Relaxed structures: SiSn

In SiSn, one Sn atom in 16 was replaced by S or Sb. All runs used one cell of 32 atoms, in which the atoms and the lattice relaxed.

S substituting for Sn in SiSn (Pmma), 1 in 16, relaxed in PBE:
{"group": "Fmm2", "cell": {"a": 16.168, "b": 16.934, "c": 12.666}, "sites": [["S", "4a", 0, 0, 0.4519], ["Si", "8c", 0, 0.1152, 0.5323], ["Si", "8c", 0, 0.1332, 0.9972], ["Si", "16e", 0.1249, 0.1239, 0.1016], ["Si", "16e", 0.1286, 0.1258, 0.6244], ["Si", "16e", 0.2453, 0.1235, 0.5064], ["Sn", "4a", 0, 0, 0.8838], ["Sn", "8b", 0.25, 0.25, 0.3882], ["Sn", "8c", 0, 0.2324, 0.387], ["Sn", "8d", 0.0925, 0, 0.2195], ["Sn", "8d", 0.138, 0, 0.7448], ["Sn", "8d", 0.222, 0, 0.3813], ["Sn", "16e", 0.1258, 0.2432, 0.2335]]}

Sb substituting for Sn in SiSn (Pmma), 1 in 16, relaxed in PBE:
{"group": "Fmm2", "cell": {"a": 17.029, "b": 17.145, "c": 12.186}, "sites": [["Sb", "4a", 0, 0, 0.3864], ["Si", "8c", 0, 0.1251, 0.0116], ["Si", "8c", 0, 0.1259, 0.5137], ["Si", "16e", 0.1241, 0.1261, 0.1126], ["Si", "16e", 0.1258, 0.1242, 0.6129], ["Si", "16e", 0.2496, 0.1255, 0.0125], ["Sn", "4a", 0, 0, 0.8868], ["Sn", "8b", 0.25, 0.25, 0.3867], ["Sn", "8c", 0, 0.25, 0.8866], ["Sn", "8d", 0.1256, 0, 0.7381], ["Sn", "8d", 0.1286, 0, 0.2359], ["Sn", "8d", 0.2493, 0, 0.8899], ["Sn", "16e", 0.1248, 0.2494, 0.7374]]}
